Crystal record: LiLaYC3O9F (P3m1)

This crystal was derived from NaLa2C3O9F (P-6m2) by replacing Na by Li, then replacing 50% of the La by Y in an ordered pattern.

Method
r2SCAN: meta-GGA DFT (our DFT code), gave the structure
HSE06: hybrid DFT (VASP), at the r2SCAN geometry
PBEsol: plane-wave DFT (our DFT code), relaxed for itself

Computing times, on virtual CPUs of a shared AMD EPYC server
Method | k-points | One run
r2SCAN (our DFT code) | 5×5×3 | 31 s on 1 CPU
PBEsol (our DFT code) | 5×5×3 | 16 s on 1 CPU
r2SCAN (our DFT code, second run) | 5×5×3 | 18 s on 1 CPU
TASK (VASP) | 5×5×3 | not given
HSE06 (VASP) | 3×3×2 | not given
RS-DDH (our DFT code) | 3×3×2 | 50 s on 1 CPU
HSE06+BSE (VASP) | 6×6×3 | not given
One run is the wall time to compute the 16-atom cell from scratch, at fixed geometry with those k-points, plus any analysis of its bands, orbitals and charges, which differs between methods. One run of RS-DDH (our DFT code) leaves out the run for its permittivity. The time of a method with +BSE in its name includes its semilocal bands and screening, but not the run whose gap it borrows.

The formation energy's elemental references include diamond-cubic C.

Structure
data_LiLaYC3O9F
_symmetry_space_group_name_H-M 'P3m1'
_symmetry_Int_Tables_number 156
_cell_length_a 4.978
_cell_length_b 4.978
_cell_length_c 8.298
_cell_angle_alpha 90
_cell_angle_beta 90
_cell_angle_gamma 120
loop_
_atom_site_label
_atom_site_fract_x
_atom_site_fract_y
_atom_site_fract_z
C1 0 0 0.4857
C2 0.6667 0.3333 0.187
C3 0.6667 0.3333 0.8196
O1 0.1489 0.2978 0.4867
O2 0.3694 0.1847 0.1904
O3 0.3691 0.1846 0.8161
F1 0.3333 0.6667 0.0114
Li1 0 0 0.0183
Y1 0.3333 0.6667 0.2709
La1 0.3333 0.6667 0.7273

Properties
Property | r2SCAN | HSE06 | PBEsol
Band gap (eV) | 4.44 | 5.93 | 3.76
Formation energy (eV/atom) | −2.555 | n/a | −2.427
Volume per atom (Å³) | 11.13 | n/a | 10.98
Mean static permittivity | 15.1 | n/a | 16.3

In r2SCAN the gap is direct; the valence edge is mainly O p; the conduction edge is mainly La f and C p. The hybrid RS-DDH in our DFT code disagrees on the band gap, giving 7.47 eV.

Stability
At 0 K, r2SCAN finds it unstable, with imaginary vibration at the zone centre (down to 53i cm⁻¹).